Computed properties of Li2SbNbO6 (P4/m)

This crystal was modelled from Li2TaNbO6 (P4/m; itself made from LiTaO3 by substitution) by replacing Ta by Sb.

The geometry is from PBEsol (VASP, 520 eV cutoff) under symmetry constraints. Single-point runs followed with the hybrid HSE06@PBE (GPAW). Values from the machine-learned potential SevenNet-l3i5 follow a separate relaxation.

Computing times, on virtual CPUs of a shared server
Method | k-points | One run
PBEsol (VASP) | 6×6×8 | not given
HSE06@PBE (GPAW) | 3×3×5 | 4 min on 2 CPUs
SevenNet-l3i5 | n/a | 1 s on 1 CPU
One run is the wall time to compute the 10-atom cell from scratch, at fixed geometry with those k-points, plus any analysis of its bands, orbitals and charges, which differs between methods.

A machine-learned potential finds that this structure, once disturbed, distorts and gains at least 97 meV per atom.

Property | Method and value
Band gap (eV) | PBEsol gives 1.53, HSE06@PBE gives 3.40
Formation energy (eV/atom) | PBEsol gives −2.111
Volume per atom (Å³) | PBEsol gives 11.22, SevenNet-l3i5 gives 11.65
Bulk modulus (GPa) | SevenNet-l3i5 gives 139
Harmonic-mean electron mass (m_e) | PBEsol gives 0.349

In PBEsol the gap is indirect; the valence edge is mainly O p; the conduction edge is mainly Nb d and Sb s.

At 0 K, SevenNet-l3i5 finds it unstable, with imaginary vibration at the zone centre (down to 188i cm⁻¹).

The crystal is tetragonal, P4/m (No. 83), with a = 5.355 Å, c = 3.910 Å. Its sites are Li 2f (0, 1/2, 1/2); O 1b (0, 0, 1/2), 4j (0.177, 0.322, 0), 1d (1/2, 1/2, 1/2); Nb 1a (0, 0, 0); Sb 1c (1/2, 1/2, 0). Li has 8 O at 2.37 to 2.68 Å; Nb has 6 O at 1.96 to 1.97 Å; Sb has 6 O at 1.96 to 1.97 Å.